Computed properties of Cs2PtI2Cl2 (Cmmm)

Cs2PtI2Cl2 was derived from Cs2PtCl4 (Cmcm) by replacing 50% of the Cl by I in an ordered pattern.

We optimised the atoms and lattice with plane-wave PBEsol in our DFT code, keeping the symmetry. We then ran the hybrid HSE06@PBE (GPAW) on the result. For comparison we relaxed it with the machine-learned potential PET-OMat-S.

Computing times, on virtual CPUs of a shared Intel Xeon (Granite Rapids) server
Method | k-points | One run
PBEsol (our DFT code) | 4×4×6 | 86 s on 1 CPU
r2SCAN (our DFT code) | 4×4×6 | 53 s on 1 CPU
HSE06@PBE (GPAW) | 2×2×3 | not given
PET-OMat-S | n/a | under 1 s on 1 CPU
One run is the wall time to compute the 7-atom cell from scratch, at fixed geometry with those k-points, plus any analysis of its bands, orbitals and charges, which differs between methods.

The cell's proportions changed by 24% as it relaxed. Spin-orbit coupling is left out of the properties listed below, though the crystal holds I and Pt.

The crystal is orthorhombic (Cmmm). Its primitive cell in extended XYZ format, in Å:
7
Lattice="4.7687 -5.9065 0 4.7687 5.9065 0 0 0 4.9358" pbc="T T T"
Cl 4.769 3.605 0
Cl 4.769 -3.605 0
I 2.61 0 0
I 6.927 0 0
Cs 2.384 2.953 2.468
Cs 2.384 -2.953 2.468
Pt 0 0 0

Cs has 4 Cl at 3.49 and 4 I at 3.86 Å; Pt has 2 Cl at 2.30 and 2 I at 2.61 Å.

Property | Method and value
Band gap (eV) | PBEsol gives 1.42, HSE06@PBE gives 2.58
Volume per atom (Å³) | PBEsol gives 39.72, PET-OMat-S gives 44.66
Mean static permittivity | PBEsol gives 6.0
Bulk modulus (GPa) | PBEsol gives 9, PET-OMat-S gives 7
Harmonic-mean hole mass (m_e) | PBEsol gives 1.69

In PBEsol the gap is direct; the valence edge is mainly I p and Pt d.

At 0 K, PBEsol finds no imaginary vibration at the zone centre, though PET-OMat-S finds it unstable, with imaginary vibration in a supercell of 56 atoms (down to 30i cm⁻¹).